Computed properties of Ba2Sb2O5 (P21/c)

Ba2Sb2O5 was derived from Ba2Bi2O5 (P21/c) by replacing Bi by Sb.

We optimised the atoms and lattice with plane-wave PBE in VASP, keeping the symmetry. For comparison we relaxed it with the machine-learned potential SevenNet-l3i5.

Computing times, on virtual CPUs of a shared server
Method | k-points | Work | Runs | Total CPU time
PBE (VASP) | 3×3×4 | 3 cells of 18 atoms, relaxed | 22 | 1.8 h
MS2 (VASP) | 3×3×4 | 3 cells of 18 atoms, fixed geometry | 6 | 53 min
SevenNet-l3i5 | n/a | 3 cells of 18 atoms, relaxed, some with phonons and elastic constants | 152 | 3.4 min
This crystal was computed as one of a series. A total includes any relaxation, mostly from another method's geometry, and further runs for band edges, spin states, other properties or references, whose cells and meshes can differ.

The crystal is monoclinic (P21/c). Its primitive cell in extended XYZ format, in Å:
18
Lattice="7.3099 0 0.3352 0 7.5944 0 -0.9052 0 5.9531" pbc="T T T"
O 0.906 1.915 3.303
O 5.046 5.712 5.962
O 5.499 5.679 2.985
O 1.358 1.882 0.327
O 5.74 3.172 1.615
O 1.117 6.969 1.697
O 0.664 4.422 4.673
O 5.288 0.625 4.591
O 3.655 0 0.168
O 3.202 3.797 3.144
Ba 6.039 0.562 1.689
Ba 0.818 4.359 1.623
Ba 0.366 7.033 4.599
Ba 5.586 3.235 4.665
Sb 2.421 0.864 1.686
Sb 4.436 4.661 1.626
Sb 3.984 6.731 4.603
Sb 1.968 2.933 4.662

Sb has 4 O at 1.98 to 2.45 Å.

At 0 K, SevenNet-l3i5 finds no imaginary vibration in a supercell of 36 atoms.

Property | Method and value
Band gap (eV) | PBE gives 1.83
Formation energy (eV/atom) | PBE gives −2.071, SevenNet-l3i5 gives −2.054
Volume per atom (Å³) | PBE gives 18.49, SevenNet-l3i5 gives 18.97
Bulk modulus (GPa) | SevenNet-l3i5 gives 32
Harmonic-mean electron mass (m_e) | PBE gives 0.567

In PBE the gap is direct; the valence edge is mainly O p and Sb s; the conduction edge is mainly O p and Sb p.